Relaxed structures from a DFT study of As on Pb's site in Pb2ZrTiO6 (R3m)

They can include metastable forms and reference structures, such as a clean host or a free molecule. Learned potentials proposed many of the starting structures, and made any amorphous part.

A periodic cell (AsO78Pb25Ti13Zr13, charge +1), relaxed in r2SCAN:
130
Lattice="11.4679 -3.3105 4.7477 8.6009 1.6552 -9.4954 2.867 8.2762 9.4954" pbc="T T T"
As 8.598 1.651 -8.877
O 9.849 2.379 -7.776
Ti 8.605 1.651 -6.082
O 7.169 0.822 -5.323
O 10.034 0.819 -5.312
O 12.905 0.813 -5.324
O 15.764 0.831 -5.317
O 8.604 3.302 -5.315
Pb 11.519 3.342 -4.769
Zr 11.495 -0.013 -3.864
Zr 17.153 0.024 -3.933
Zr 8.606 4.975 -3.865
O 18.813 -0.94 -3.028
O 13.009 -0.888 -2.866
O 15.722 -0.89 -2.862
O 17.218 1.719 -2.861
O 5.722 1.757 -2.876
O 11.482 1.752 -2.879
O 7.073 4.095 -2.877
O 10.128 4.089 -2.876
O 12.823 4.087 -2.876
Pb 8.604 1.654 -2.42
Pb 14.34 1.66 -2.433
Pb 11.479 6.668 -2.449
Ti 14.33 -1.648 -1.491
Ti 5.745 3.314 -1.514
Ti 11.465 3.295 -1.511
Ti 17.199 3.303 -1.502
O 2.921 0.008 -0.587
O 8.598 0.007 -0.572
O 14.351 0 -0.561
O 4.299 2.491 -0.563
O 7.17 2.484 -0.584
O 10.031 2.477 -0.58
O 12.906 2.479 -0.584
O 15.772 2.474 -0.573
O 18.643 2.485 -0.573
O 11.472 4.954 -0.56
O 17.192 4.964 -0.582
O 10.014 7.394 -0.585
O 12.927 7.388 -0.587
Pb 5.738 -0.029 -0.054
Pb 8.586 4.987 -0.051
Pb 11.462 0.019 -0.033
Pb 17.149 0.027 -0.021
Pb 14.347 4.996 -0.05
Zr 2.914 1.678 0.814
Zr 11.467 6.56 0.818
Zr 8.59 1.662 0.882
Zr 14.327 1.676 0.883
O 11.473 8.482 1.72
O 11.468 -1.537 1.868
O 4.35 0.77 1.885
O 7.064 0.78 1.873
O 10.118 0.797 1.865
O 12.802 0.805 1.865
O 15.846 0.781 1.875
O 2.841 3.373 1.889
O 8.604 3.427 1.869
O 14.32 3.436 1.872
O 20.05 3.407 1.873
O 18.713 5.722 1.865
O 7.259 5.776 1.872
O 9.955 5.779 1.886
O 12.974 5.788 1.894
O 15.665 5.788 1.873
Pb 8.649 -1.671 2.298
Pb 14.303 -1.666 2.297
Pb 5.737 3.307 2.316
Pb 11.465 3.271 2.306
Pb 17.247 3.325 2.308
Pb 8.448 8.189 2.286
Pb 14.479 8.176 2.288
Ti 5.723 0.009 3.235
Ti 8.608 4.962 3.244
Ti 14.328 4.957 3.246
Ti 11.467 -0.022 3.256
Ti 20.092 4.975 3.259
O 9.997 -0.779 4.159
O 12.936 -0.773 4.162
O 5.716 1.653 4.169
O 11.465 1.665 4.171
O 17.21 1.653 4.173
O 4.298 4.129 4.181
O 7.165 4.126 4.157
O 10.032 4.14 4.185
O 12.9 4.138 4.184
O 15.77 4.142 4.17
O 18.626 4.136 4.179
O 8.588 6.621 4.175
O 14.349 6.622 4.179
O 20.01 6.627 4.159
Pb 14.3 1.642 4.699
Pb 8.631 1.65 4.699
Pb 5.737 6.613 4.716
Pb 11.473 6.589 4.733
Pb 17.228 6.581 4.701
Zr 5.755 3.309 5.627
Zr 11.467 3.322 5.617
Zr 17.172 3.292 5.611
Zr 8.59 8.273 5.631
O 7.269 2.41 6.614
O 9.977 2.387 6.618
O 12.956 2.387 6.624
O 15.662 2.414 6.62
O 17.238 5.05 6.626
O 5.761 5.057 6.613
O 11.477 5.066 6.627
O 4.397 7.381 6.612
O 7.09 7.383 6.619
O 10.124 7.397 6.617
O 12.83 7.391 6.623
Pb 11.48 0.167 7.036
Pb 8.568 4.995 7.059
Pb 14.336 4.978 7.085
Ti 14.345 1.657 8.001
Ti 5.715 6.635 8.006
Ti 11.478 6.627 7.998
O 12.894 0.833 8.927
O 14.334 3.311 8.927
O 7.174 5.793 8.918
O 10.033 5.804 8.924
O 12.904 5.791 8.933
O 15.767 5.791 8.93
O 18.632 5.781 8.925
Pb 11.476 3.312 9.461
Zr 8.622 4.955 10.356
Zr 14.337 4.968 10.401
O 12.802 4.082 11.363
O 8.565 6.715 11.364

A periodic cell (AsO78Pb25Ti13Zr13, charge -1), relaxed in r2SCAN:
130
Lattice="11.4679 -3.3105 4.7477 8.6009 1.6552 -9.4954 2.867 8.2762 9.4954" pbc="T T T"
As 8.644 1.692 -9.123
O 10.197 2.609 -6.919
Ti 8.671 1.671 -6.1
O 7.097 0.781 -5.445
O 15.743 0.818 -5.281
O 12.836 0.858 -5.332
O 9.871 0.68 -5.1
O 8.374 3.227 -5.114
Pb 11.499 3.348 -4.896
Zr 17.231 -0.029 -3.92
Zr 11.515 0.006 -3.843
Zr 8.606 4.951 -3.848
O 19.015 -0.788 -3.054
O 13.045 -0.898 -2.867
O 17.259 1.695 -2.872
O 5.787 1.771 -2.902
O 15.789 -0.903 -2.814
O 11.469 1.738 -2.822
O 10.113 4.118 -2.797
O 12.86 4.119 -2.792
O 7.009 4.22 -2.82
Pb 11.423 6.603 -2.451
Pb 8.668 1.637 -2.414
Pb 14.371 1.708 -2.431
Ti 14.332 -1.643 -1.478
Ti 5.727 3.301 -1.495
Ti 11.485 3.324 -1.499
Ti 17.196 3.314 -1.512
O 3.016 -0.031 -0.572
O 8.665 -0.004 -0.573
O 4.319 2.447 -0.582
O 7.177 2.478 -0.561
O 12.928 2.481 -0.567
O 15.779 2.458 -0.573
O 18.646 2.495 -0.583
O 17.178 4.959 -0.597
O 9.965 7.305 -0.605
O 12.945 7.383 -0.63
O 14.338 -0.015 -0.539
O 10.074 2.453 -0.541
O 11.501 4.966 -0.508
Pb 5.568 0.045 -0.065
Pb 14.29 4.993 -0.055
Pb 17.215 0.016 -0.034
Pb 11.43 0.061 -0.048
Pb 8.631 5.077 -0.038
Zr 11.477 6.685 0.834
Zr 2.553 1.453 0.893
Zr 8.561 1.695 0.882
Zr 14.323 1.673 0.891
O 11.699 8.607 1.705
O 10.085 0.738 1.843
O 4.392 0.832 1.823
O 2.956 3.339 1.805
O 20.064 3.421 1.833
O 11.499 -1.542 1.897
O 7.118 0.72 1.914
O 15.797 0.737 1.909
O 12.782 0.822 1.865
O 8.717 3.43 1.893
O 14.329 3.448 1.875
O 18.686 5.696 1.858
O 7.285 5.768 1.87
O 12.971 5.829 1.882
O 15.644 5.82 1.871
O 9.995 5.856 1.902
Pb 5.359 3.119 2.143
Pb 14.415 -1.636 2.315
Pb 8.619 -1.515 2.268
Pb 17.301 3.273 2.312
Pb 11.406 3.391 2.298
Pb 14.444 8.099 2.304
Pb 8.482 8.191 2.301
Ti 5.721 -0.024 3.242
Ti 11.464 0.014 3.225
Ti 20.081 4.997 3.242
Ti 8.551 4.928 3.262
Ti 14.363 4.921 3.258
O 9.985 -0.773 4.125
O 11.422 1.681 4.149
O 12.958 -0.684 4.19
O 5.664 1.626 4.169
O 17.135 1.627 4.23
O 4.258 4.066 4.175
O 7.225 4.108 4.236
O 18.628 4.067 4.152
O 10.056 4.169 4.19
O 12.899 4.175 4.194
O 15.793 4.174 4.195
O 8.534 6.61 4.187
O 14.346 6.622 4.182
O 19.896 6.589 4.187
Pb 14.312 1.451 4.688
Pb 8.623 1.652 4.695
Pb 17.278 6.537 4.713
Pb 11.564 6.593 4.712
Pb 5.802 6.666 4.693
Zr 5.726 3.302 5.582
Zr 11.485 3.309 5.611
Zr 17.156 3.259 5.641
Zr 8.666 8.271 5.595
O 12.939 2.32 6.637
O 7.235 2.352 6.598
O 9.951 2.404 6.6
O 17.269 5.043 6.615
O 5.817 5.06 6.585
O 4.438 7.393 6.61
O 7.141 7.398 6.607
O 10.198 7.415 6.606
O 15.661 2.429 6.69
O 11.509 5.029 6.66
O 12.927 7.289 6.682
Pb 8.556 4.984 7.026
Pb 11.418 0.092 7.058
Pb 14.297 5.053 7.088
Ti 14.314 1.68 7.998
Ti 5.731 6.599 7.954
Ti 11.477 6.616 8.013
O 12.907 0.697 8.91
O 7.187 5.769 8.892
O 10.05 5.785 8.932
O 15.757 5.756 8.918
O 14.267 3.253 8.984
O 18.6 5.75 8.957
O 12.904 5.766 8.982
Pb 11.482 3.337 9.462
Zr 8.612 4.961 10.346
Zr 14.345 4.979 10.437
O 12.796 4.081 11.384
O 8.523 6.71 11.375

A periodic cell (AsO78Pb25Ti13Zr13, atomic moments summing to 0.6 μB), relaxed in r2SCAN:
130
Lattice="11.4679 -3.3105 4.7477 8.6009 1.6552 -9.4954 2.867 8.2762 9.4954" pbc="T T T"
As 8.434 1.592 -9.109
O 10.102 2.528 -7.191
Ti 8.651 1.692 -6.121
O 7.105 0.795 -5.443
O 15.71 0.835 -5.282
O 12.82 0.893 -5.345
O 9.897 0.696 -5.201
O 8.43 3.261 -5.188
Pb 11.509 3.366 -4.814
Zr 11.497 0.012 -3.858
Zr 17.145 0.036 -3.925
Zr 8.589 4.977 -3.856
O 18.91 -0.848 -3.092
O 13.03 -0.846 -2.867
O 5.768 1.789 -2.91
O 11.435 1.763 -2.86
O 12.839 4.096 -2.853
O 15.749 -0.89 -2.822
O 17.217 1.719 -2.847
O 10.123 4.14 -2.838
O 7.042 4.191 -2.821
Pb 11.388 6.632 -2.451
Pb 8.611 1.648 -2.416
Pb 14.332 1.71 -2.426
Ti 14.33 -1.625 -1.484
Ti 5.709 3.319 -1.499
Ti 11.451 3.309 -1.504
Ti 17.184 3.339 -1.504
O 2.949 0.002 -0.551
O 8.655 0.021 -0.584
O 4.291 2.465 -0.6
O 7.151 2.473 -0.564
O 10.041 2.486 -0.563
O 12.898 2.474 -0.581
O 15.755 2.509 -0.565
O 18.634 2.519 -0.572
O 17.17 4.993 -0.599
O 9.976 7.358 -0.602
O 12.914 7.408 -0.619
O 14.353 0.005 -0.542
O 11.486 4.969 -0.536
Pb 5.626 0.05 -0.068
Pb 11.423 0.038 -0.039
Pb 17.176 0.042 -0.033
Pb 8.558 5.049 -0.039
Pb 14.338 4.994 -0.05
Zr 11.457 6.589 0.827
Zr 2.702 1.56 0.9
Zr 8.561 1.69 0.882
Zr 14.309 1.676 0.889
O 11.557 8.562 1.643
O 10.104 0.781 1.843
O 4.426 0.869 1.816
O 2.99 3.384 1.822
O 20.081 3.437 1.838
O 11.487 -1.529 1.895
O 7.121 0.719 1.902
O 12.786 0.83 1.888
O 15.826 0.794 1.888
O 8.669 3.439 1.877
O 14.287 3.457 1.867
O 18.68 5.715 1.861
O 7.249 5.78 1.866
O 9.95 5.847 1.911
O 12.968 5.847 1.908
O 15.646 5.796 1.853
Pb 5.498 3.248 2.243
Pb 14.364 -1.678 2.322
Pb 8.603 -1.557 2.278
Pb 11.42 3.277 2.311
Pb 17.252 3.307 2.306
Pb 8.478 8.204 2.293
Pb 14.407 8.151 2.299
Ti 5.7 0.017 3.23
Ti 11.458 -0.007 3.246
Ti 14.33 4.947 3.25
Ti 20.061 4.998 3.25
Ti 8.567 4.946 3.258
O 9.963 -0.773 4.125
O 12.922 -0.712 4.227
O 17.146 1.643 4.222
O 5.669 1.665 4.161
O 11.415 1.682 4.152
O 4.263 4.12 4.185
O 7.174 4.122 4.185
O 10.015 4.146 4.2
O 18.622 4.094 4.154
O 12.889 4.173 4.197
O 15.781 4.173 4.162
O 8.522 6.619 4.191
O 14.367 6.632 4.18
O 19.919 6.619 4.176
Pb 14.313 1.522 4.69
Pb 8.623 1.704 4.689
Pb 11.534 6.618 4.72
Pb 17.233 6.574 4.701
Pb 5.797 6.671 4.705
Zr 5.734 3.333 5.606
Zr 11.473 3.334 5.623
Zr 17.143 3.297 5.632
Zr 8.641 8.296 5.594
O 12.924 2.322 6.623
O 7.247 2.406 6.599
O 9.958 2.391 6.603
O 5.816 5.083 6.604
O 17.223 5.075 6.607
O 12.892 7.322 6.649
O 4.419 7.417 6.619
O 7.119 7.44 6.62
O 10.173 7.436 6.605
O 15.637 2.479 6.669
O 11.485 5.048 6.664
Pb 11.42 0.149 7.043
Pb 8.532 5.035 7.045
Pb 14.321 5.04 7.091
Ti 14.311 1.692 8.002
Ti 5.69 6.626 7.986
Ti 11.472 6.629 8.012
O 12.896 0.746 8.894
O 7.17 5.806 8.906
O 10.038 5.823 8.942
O 15.745 5.791 8.913
O 18.592 5.765 8.943
O 14.254 3.292 8.964
O 12.899 5.805 8.974
Pb 11.462 3.353 9.465
Zr 8.6 4.989 10.358
Zr 14.333 4.985 10.419
O 12.792 4.115 11.388
O 8.507 6.727 11.387

A periodic cell (AsO78Pb25Ti13Zr13, charge +3), relaxed in r2SCAN:
130
Lattice="11.4679 -3.3105 4.7477 8.6009 1.6552 -9.4954 2.867 8.2762 9.4954" pbc="T T T"
O 9.965 2.284 -7.797
Ti 8.588 1.666 -6.18
O 7.272 0.681 -5.298
O 10.051 0.764 -5.34
O 12.947 0.774 -5.31
O 15.791 0.815 -5.31
O 8.764 3.278 -5.289
Pb 11.505 3.294 -4.814
Zr 11.477 0.006 -3.868
Zr 8.606 4.936 -3.89
Zr 17.374 -0.069 -3.834
O 15.71 -0.866 -2.872
O 17.217 1.727 -2.88
O 5.831 1.76 -2.889
O 11.41 1.751 -2.877
O 12.863 3.995 -2.908
O 7.072 4.127 -2.865
O 10.186 4.183 -2.856
O 12.976 -0.923 -2.825
O 18.673 -0.891 -2.618
Pb 14.472 1.72 -2.514
Pb 11.273 6.565 -2.539
Pb 8.618 1.637 -2.437
Ti 14.34 -1.591 -1.526
Ti 5.772 3.291 -1.537
Ti 11.506 3.277 -1.532
Ti 17.224 3.3 -1.523
O 8.646 0.022 -0.592
O 4.35 2.373 -0.602
O 15.814 2.433 -0.57
O 18.659 2.447 -0.595
O 7.21 2.512 -0.564
O 10.077 2.496 -0.561
O 12.931 2.464 -0.581
O 11.615 4.984 -0.6
O 17.203 4.959 -0.582
O 9.996 7.299 -0.592
O 14.383 -0.023 -0.527
O 2.595 -0.083 -0.387
O 12.875 7.691 -0.365
Pb 17.141 0.039 -0.089
Pb 8.442 4.937 -0.074
Pb 5.745 -0.054 -0.03
Pb 11.458 0.056 -0.035
Pb 14.333 5.001 -0.047
Zr 14.341 1.712 0.847
Zr 2.998 1.812 0.844
Zr 11.364 6.432 0.837
As 12.976 9.056 0.769
Zr 8.603 1.657 0.875
O 11.597 8.431 1.68
O 20.125 3.396 1.847
O 11.498 -1.528 1.913
O 7.108 0.692 1.863
O 15.805 0.7 1.883
O 4.382 0.756 1.859
O 10.167 0.825 1.868
O 12.87 0.76 1.865
O 8.64 3.381 1.908
O 14.404 3.449 1.863
O 7.187 5.651 1.881
O 12.959 5.732 1.88
O 18.715 5.688 1.906
O 9.898 5.775 1.948
O 15.657 5.867 1.874
O 2.849 3.396 1.975
Pb 14.294 -1.38 2.189
Pb 11.305 3.2 2.306
Pb 17.27 3.301 2.314
Pb 5.772 3.466 2.325
Pb 8.5 8.316 2.295
Pb 8.663 -1.675 2.372
Pb 14.838 8.024 2.431
Ti 5.833 0.051 3.248
Ti 14.306 4.912 3.229
Ti 11.501 -0.04 3.286
Ti 8.579 4.985 3.289
Ti 20.108 4.958 3.284
O 10.04 -0.794 4.199
O 13.012 -0.678 4.181
O 5.753 1.633 4.201
O 17.225 1.62 4.17
O 11.479 1.675 4.171
O 7.155 4.106 4.206
O 10.021 4.143 4.212
O 12.952 4.115 4.225
O 15.768 4.099 4.161
O 18.655 4.07 4.177
O 4.312 4.168 4.218
O 8.535 6.609 4.216
O 14.397 6.62 4.154
O 20.014 6.588 4.221
Pb 5.621 6.83 4.515
Pb 8.622 1.606 4.704
Pb 14.261 1.782 4.672
Pb 11.49 6.705 4.673
Pb 17.35 6.667 4.711
Zr 5.751 3.313 5.634
Zr 11.47 3.341 5.618
Zr 17.17 3.325 5.6
Zr 8.628 8.294 5.62
O 7.245 2.364 6.629
O 9.969 2.411 6.627
O 12.971 2.4 6.62
O 4.43 7.345 6.578
O 12.832 7.347 6.605
O 10.12 7.364 6.633
O 15.691 2.423 6.654
O 11.426 5.039 6.691
O 17.308 5.026 6.66
O 7.097 7.454 6.697
O 5.698 4.978 6.809
Pb 11.488 0.139 7.035
Pb 8.804 4.975 7.001
Pb 14.329 5.05 7.089
Ti 5.875 6.544 7.77
Ti 14.353 1.685 8.018
Ti 11.513 6.634 8.006
O 12.888 0.9 8.95
O 14.344 3.338 8.946
O 12.95 5.82 8.944
O 18.687 5.807 8.927
O 15.848 5.718 8.95
O 10.048 5.833 8.96
O 7.166 5.871 8.957
Pb 11.566 3.271 9.457
Zr 8.691 4.899 10.314
Zr 14.361 4.979 10.454
O 12.82 4.082 11.398
O 8.516 6.656 11.405

A periodic cell (AsO78Pb25Ti13Zr13, charge +2, atomic moments summing to 0.8 μB), relaxed in r2SCAN:
130
Lattice="11.4679 -3.3105 4.7477 8.6009 1.6552 -9.4954 2.867 8.2762 9.4954" pbc="T T T"
O 9.859 2.368 -7.845
Ti 8.579 1.68 -6.206
O 10.063 0.781 -5.387
O 7.266 0.698 -5.294
O 15.807 0.866 -5.329
O 8.755 3.287 -5.302
O 12.983 0.832 -5.22
Pb 11.474 3.292 -4.798
Zr 11.456 0.011 -3.864
Zr 8.606 4.959 -3.879
Zr 17.339 -0.047 -3.839
O 15.67 -0.86 -2.899
O 5.791 1.765 -2.893
O 11.383 1.757 -2.875
O 17.169 1.752 -2.882
O 12.852 3.991 -2.902
O 7.071 4.105 -2.883
O 12.949 -0.884 -2.801
O 10.156 4.168 -2.849
O 18.588 -0.882 -2.583
Pb 14.406 1.68 -2.502
Pb 11.319 6.707 -2.504
Pb 8.609 1.67 -2.443
Ti 14.327 -1.601 -1.512
Ti 5.751 3.302 -1.535
Ti 11.491 3.31 -1.528
Ti 17.207 3.292 -1.518
O 8.594 0.02 -0.579
O 4.341 2.396 -0.573
O 12.897 2.438 -0.595
O 18.634 2.443 -0.598
O 7.195 2.508 -0.582
O 10.059 2.497 -0.558
O 15.777 2.48 -0.565
O 11.606 4.981 -0.578
O 17.21 4.973 -0.59
O 9.928 7.279 -0.587
O 2.536 -0.02 -0.483
O 14.383 -0.008 -0.539
O 12.752 7.723 -0.483
Pb 17.155 0.031 -0.077
Pb 8.448 4.959 -0.074
Pb 5.761 -0.023 -0.021
Pb 11.454 0.088 -0.04
Pb 14.34 4.992 -0.035
As 12.933 9.075 0.749
Zr 2.962 1.798 0.849
Zr 11.368 6.464 0.842
Zr 8.6 1.675 0.872
Zr 14.332 1.704 0.851
O 11.475 8.463 1.649
O 11.52 -1.53 1.923
O 4.33 0.713 1.87
O 15.8 0.735 1.899
O 7.067 0.772 1.855
O 10.137 0.815 1.874
O 12.836 0.781 1.85
O 8.574 3.401 1.903
O 14.315 3.445 1.851
O 20.036 3.406 1.856
O 7.199 5.704 1.874
O 9.91 5.762 1.943
O 12.992 5.818 1.875
O 15.721 5.751 1.896
O 18.753 5.75 1.876
O 2.822 3.376 1.995
Pb 14.24 -1.421 2.235
Pb 11.367 3.218 2.316
Pb 17.253 3.32 2.305
Pb 5.821 3.419 2.319
Pb 8.555 8.366 2.296
Pb 8.568 -1.668 2.362
Pb 14.818 8.02 2.445
Ti 14.306 4.926 3.248
Ti 11.463 -0.034 3.286
Ti 5.791 0.058 3.264
Ti 8.577 5.004 3.286
Ti 20.077 4.97 3.279
O 10.037 -0.79 4.219
O 13.003 -0.639 4.177
O 17.249 1.633 4.168
O 5.754 1.68 4.177
O 11.454 1.685 4.161
O 15.723 4.047 4.162
O 12.906 4.098 4.183
O 18.592 4.141 4.166
O 4.287 4.199 4.245
O 7.13 4.156 4.2
O 10.003 4.151 4.205
O 8.552 6.626 4.21
O 20.001 6.611 4.209
O 14.379 6.553 4.252
Pb 5.598 6.771 4.536
Pb 8.587 1.609 4.702
Pb 14.252 1.773 4.659
Pb 17.306 6.646 4.731
Pb 11.463 6.698 4.686
Zr 5.73 3.321 5.637
Zr 11.454 3.337 5.612
Zr 17.159 3.324 5.608
Zr 8.606 8.293 5.625
O 4.401 7.338 6.527
O 7.253 2.422 6.62
O 9.954 2.428 6.633
O 12.958 2.398 6.602
O 15.679 2.411 6.648
O 17.221 5.052 6.639
O 10.11 7.384 6.623
O 12.803 7.381 6.62
O 11.423 5.054 6.66
O 7.079 7.451 6.705
O 5.683 5.003 6.791
Pb 11.516 0.137 7.037
Pb 8.765 4.911 7.003
Pb 14.32 5.068 7.073
Ti 5.844 6.569 7.793
Ti 14.354 1.688 8.014
Ti 11.479 6.646 8.002
O 12.863 0.918 8.948
O 14.336 3.353 8.92
O 10.015 5.825 8.921
O 12.916 5.823 8.946
O 18.682 5.821 8.906
O 15.825 5.744 8.952
O 7.09 5.866 9.01
Pb 11.535 3.274 9.451
Zr 8.67 4.923 10.322
Zr 14.329 5.004 10.427
O 12.852 4.02 11.399
O 8.63 6.679 11.399

A periodic cell (AsO36Pb11Ti6Zr6, charge +1), relaxed in r2SCAN:
60
Lattice="5.7339 -6.621 -4.7477 -2.867 8.2762 -4.7477 5.7339 6.621 4.7477" pbc="T T T"
O 3.245 0.262 -7.944
O 4.044 2.594 -7.78
Ti 2.813 1.683 -6.184
O 4.385 0.868 -5.405
O 5.726 -1.689 -5.251
O 4.325 5.731 -5.324
O 1.398 5.85 -5.258
O 7.158 5.781 -5.3
O 2.851 3.242 -5.245
Pb 5.766 3.342 -4.814
As -2.285 8.222 -4.424
Zr 8.612 4.917 -3.95
Zr 5.634 0.02 -3.872
Zr 2.894 5.021 -3.919
O 7.127 -0.947 -2.859
O 5.917 1.774 -2.91
O 4.348 3.993 -2.865
O 1.41 4.103 -2.853
O 3.02 6.724 -2.859
O 4.18 9.177 -2.868
O 7.098 4.218 -2.8
O 1.434 8.967 -2.792
O 4.11 -0.743 -2.747
O 7.143 8.878 -2.709
Pb 5.961 -3.168 -2.571
Pb 2.753 1.93 -2.553
Pb 8.483 1.626 -2.473
Pb 0.088 6.525 -2.449
Pb 5.673 6.661 -2.439
Ti 2.88 -1.744 -1.556
Ti 8.695 -1.648 -1.492
Ti -0.03 3.26 -1.475
Ti 5.757 3.342 -1.513
Ti 2.861 8.275 -1.508
O 4.339 12.142 -0.666
O 4.355 2.316 -0.599
O 1.502 2.54 -0.583
O 4.386 7.493 -0.583
O 8.421 -0.008 -0.541
O 7.186 2.534 -0.54
O 10.055 2.469 -0.53
O 5.668 4.926 -0.528
O 1.553 7.313 -0.519
O 7.3 7.253 -0.536
O 2.79 9.853 -0.463
O 2.347 -0.215 -0.235
Pb 5.922 0.062 -0.085
Pb 8.495 4.916 -0.073
Pb 2.725 5.091 -0.098
Pb 5.721 9.972 -0.059
Zr 3.008 1.734 0.833
Zr 8.744 1.589 0.874
Zr 5.695 6.618 0.925
O 2.802 3.378 1.913
O 8.661 3.392 1.873
O 7.138 5.574 1.888
O 4.105 5.811 1.886
O 5.818 8.389 1.873
O 4.398 10.749 1.908
Pb 5.926 3.317 2.188

A periodic cell (AsO36Pb11Ti6Zr6, charge +1), relaxed in r2SCAN:
60
Lattice="5.7339 -6.621 -4.7477 -2.867 8.2762 -4.7477 5.7339 6.621 4.7477" pbc="T T T"
O 4.269 2.393 -7.456
Ti 2.96 1.668 -6.286
O 5.644 -1.654 -5.3
O 2.661 3.365 -5.348
O 7.155 5.697 -5.298
O 1.488 5.938 -5.289
O 4.354 5.878 -5.25
O 4.109 0.815 -5.122
Pb 3.064 -1.428 -4.966
Pb 0.136 3.248 -4.899
Pb 5.923 3.361 -4.886
Zr 5.837 0.013 -3.85
Zr 2.932 4.991 -3.948
Zr 8.669 5.106 -3.905
O 7.292 9.04 -3.137
O 4.326 -0.926 -2.861
O 7.076 4.04 -2.92
O 1.278 4.185 -2.883
O 1.507 9.123 -2.899
O 7.343 -0.831 -2.802
O 5.639 1.727 -2.796
O 4.32 4.091 -2.824
O 2.705 6.711 -2.834
O 2.998 -3.26 -2.737
Pb 8.682 1.969 -2.654
O 4.271 9.001 -2.729
O 8.444 6.631 -2.627
Pb 5.516 -3.173 -2.517
Pb 3.103 1.683 -2.525
Pb 0.215 6.648 -2.532
Pb 5.862 6.656 -2.476
Ti 8.588 -1.705 -1.576
Ti 0.14 3.369 -1.586
Ti 2.789 -1.6 -1.518
Ti 5.735 3.376 -1.537
Ti 2.897 8.292 -1.485
O 3.038 0.074 -0.587
O 7.203 2.541 -0.578
O 1.468 2.587 -0.553
O 5.751 5.036 -0.608
O 1.311 7.519 -0.588
O 6.984 7.635 -0.613
O 8.959 0.002 -0.496
O 10.18 2.217 -0.472
O 4.327 2.607 -0.499
O 2.781 9.895 -0.482
O 4.371 12.46 -0.479
O 4.147 7.396 -0.441
Pb 5.486 -0.049 -0.126
As 10.677 0.488 -0.101
Pb 3.078 4.977 -0.133
Zr 2.743 1.629 0.843
Zr 8.333 1.796 0.897
Zr 5.802 6.655 0.904
O 2.936 3.379 1.941
O 4.351 5.604 1.87
O 7.364 5.793 1.863
O 5.696 8.418 1.879
O 4.205 10.634 2.043
Pb 5.467 3.342 2.233

A periodic cell (AsO36Pb11Ti6Zr6, charge +1), relaxed in r2SCAN:
60
Lattice="5.7339 -6.621 -4.7477 -2.867 8.2762 -4.7477 5.7339 6.621 4.7477" pbc="T T T"
O 4.255 2.367 -7.473
Ti 2.939 1.716 -6.355
O 5.684 -1.713 -5.253
Pb 0.232 3.532 -5.287
O 4.226 5.802 -5.301
O 2.739 3.267 -5.248
O 1.328 5.717 -5.213
O 7.035 5.674 -5.199
O 4.127 0.764 -5.133
Pb 2.872 -1.342 -5.009
Pb 5.914 3.439 -4.956
Zr 5.738 0.016 -3.914
Zr 2.934 4.97 -3.916
Zr 8.642 5.079 -3.942
O 7.205 -0.929 -2.854
O 7.085 3.951 -2.857
O 4.216 -0.967 -2.826
O 1.342 4.024 -2.814
O 4.333 3.99 -2.84
O 2.718 6.656 -2.813
O 1.436 8.982 -2.811
O 4.182 8.958 -2.812
O 5.643 1.643 -2.733
Pb 3.153 1.765 -2.652
O 7.075 8.944 -2.673
Pb 5.919 -3.144 -2.564
Pb 8.438 1.879 -2.619
O 8.442 6.552 -2.605
Pb 5.971 6.778 -2.565
Pb 0.24 6.851 -2.637
Ti -0.018 3.554 -1.702
Ti 2.896 -1.579 -1.54
Ti 8.654 -1.612 -1.508
Ti 5.742 3.338 -1.503
Ti 2.91 8.296 -1.466
As -0.015 0.967 -0.707
O 8.487 -0.088 -0.483
O 2.907 -0.048 -0.517
O 7.153 2.448 -0.522
O 4.225 2.526 -0.529
O 5.689 4.912 -0.501
O 1.357 7.45 -0.539
O 2.76 9.861 -0.462
O 4.282 12.358 -0.512
O 10.165 2.23 -0.441
O 1.209 2.269 -0.446
O 4.169 7.382 -0.4
O 7.108 7.388 -0.43
Pb 5.819 -0.027 -0.099
Pb 2.954 5.025 -0.06
Zr 2.908 1.64 0.846
Zr 5.74 6.604 0.815
Zr 8.573 1.628 0.868
O 2.691 3.332 1.923
O 4.225 5.579 1.917
O 7.182 5.593 1.907
O 4.238 10.559 1.999
O 8.51 3.216 2.074
Pb 5.917 3.499 2.204
O 5.685 8.102 2.292
